Relaxed structures: Ta3Mo3C4

Biaxial strain was applied to Ta3Mo3C4 in the (0001) plane. Positive strain is tensile. The atoms and the rest of the lattice relaxed, so that the only stress is the imposed one.

Ta3Mo3C4 (P3m1), -0.8% biaxial strain in the (0001) plane, relaxed in PBE (VASP):
{"group": "P3m1", "cell": {"a": 3.092, "c": 29.58}, "sites": [["C", "1a", 0, 0, 0.4181], ["C", "1a", 0, 0, 0.5836], ["C", "1b", "1/3", "2/3", 0.0818], ["C", "1b", "1/3", "2/3", 0.2406], ["C", "1b", "1/3", "2/3", 0.6702], ["C", "1c", "2/3", "1/3", 0.3285], ["C", "1c", "2/3", "1/3", 0.7572], ["C", "1c", "2/3", "1/3", 0.9172], ["Mo", "1a", 0, 0, 0.2847], ["Mo", "1a", 0, 0, 0.7156], ["Mo", "1a", 0, 0, 0.8772], ["Mo", "1b", "1/3", "2/3", 0.9557], ["Mo", "1c", "2/3", "1/3", 0.2055], ["Mo", "1c", "2/3", "1/3", 0.6258], ["Ta", "1a", 0, 0, 0.1235], ["Ta", "1b", "1/3", "2/3", 0.3744], ["Ta", "1b", "1/3", "2/3", 0.5441], ["Ta", "1b", "1/3", "2/3", 0.7975], ["Ta", "1c", "2/3", "1/3", 0.0391], ["Ta", "1c", "2/3", "1/3", 0.4597]]}

Ta3Mo3C4 (P3m1), +0.8% biaxial strain in the (0001) plane, relaxed in PBE (VASP):
{"group": "P3m1", "cell": {"a": 3.142, "c": 29.222}, "sites": [["C", "1a", 0, 0, 0.4179], ["C", "1a", 0, 0, 0.5836], ["C", "1b", "1/3", "2/3", 0.0819], ["C", "1b", "1/3", "2/3", 0.2403], ["C", "1b", "1/3", "2/3", 0.6704], ["C", "1c", "2/3", "1/3", 0.3283], ["C", "1c", "2/3", "1/3", 0.7574], ["C", "1c", "2/3", "1/3", 0.9174], ["Mo", "1a", 0, 0, 0.2841], ["Mo", "1a", 0, 0, 0.7158], ["Mo", "1a", 0, 0, 0.8779], ["Mo", "1b", "1/3", "2/3", 0.9554], ["Mo", "1c", "2/3", "1/3", 0.2061], ["Mo", "1c", "2/3", "1/3", 0.6259], ["Ta", "1a", 0, 0, 0.1231], ["Ta", "1b", "1/3", "2/3", 0.3744], ["Ta", "1b", "1/3", "2/3", 0.5443], ["Ta", "1b", "1/3", "2/3", 0.7974], ["Ta", "1c", "2/3", "1/3", 0.0392], ["Ta", "1c", "2/3", "1/3", 0.4594]]}

Ta3Mo3C4 (P3m1), +1.6% biaxial strain in the (0001) plane, relaxed in PBE (VASP):
{"group": "P3m1", "cell": {"a": 3.167, "c": 29.057}, "sites": [["C", "1a", 0, 0, 0.4178], ["C", "1a", 0, 0, 0.5836], ["C", "1b", "1/3", "2/3", 0.0819], ["C", "1b", "1/3", "2/3", 0.2401], ["C", "1b", "1/3", "2/3", 0.6704], ["C", "1c", "2/3", "1/3", 0.3282], ["C", "1c", "2/3", "1/3", 0.7574], ["C", "1c", "2/3", "1/3", 0.9175], ["Mo", "1a", 0, 0, 0.284], ["Mo", "1a", 0, 0, 0.7158], ["Mo", "1a", 0, 0, 0.8782], ["Mo", "1b", "1/3", "2/3", 0.9554], ["Mo", "1c", "2/3", "1/3", 0.2063], ["Mo", "1c", "2/3", "1/3", 0.6259], ["Ta", "1a", 0, 0, 0.123], ["Ta", "1b", "1/3", "2/3", 0.3743], ["Ta", "1b", "1/3", "2/3", 0.5444], ["Ta", "1b", "1/3", "2/3", 0.7973], ["Ta", "1c", "2/3", "1/3", 0.0393], ["Ta", "1c", "2/3", "1/3", 0.4592]]}

Ta3Mo3C4 (P3m1), +1.6% biaxial strain in the (0001) plane, other dimensions held, relaxed in PBE (VASP):
{"group": "P3m1", "cell": {"a": 3.167, "c": 29.396}, "sites": [["C", "1a", 0, 0, 0.4178], ["C", "1a", 0, 0, 0.5836], ["C", "1b", "1/3", "2/3", 0.0819], ["C", "1b", "1/3", "2/3", 0.2404], ["C", "1b", "1/3", "2/3", 0.6703], ["C", "1c", "2/3", "1/3", 0.3284], ["C", "1c", "2/3", "1/3", 0.7572], ["C", "1c", "2/3", "1/3", 0.9172], ["Mo", "1a", 0, 0, 0.2842], ["Mo", "1a", 0, 0, 0.7158], ["Mo", "1a", 0, 0, 0.878], ["Mo", "1b", "1/3", "2/3", 0.955], ["Mo", "1c", "2/3", "1/3", 0.2067], ["Mo", "1c", "2/3", "1/3", 0.6258], ["Ta", "1a", 0, 0, 0.123], ["Ta", "1b", "1/3", "2/3", 0.3745], ["Ta", "1b", "1/3", "2/3", 0.5446], ["Ta", "1b", "1/3", "2/3", 0.7969], ["Ta", "1c", "2/3", "1/3", 0.0394], ["Ta", "1c", "2/3", "1/3", 0.4591]]}
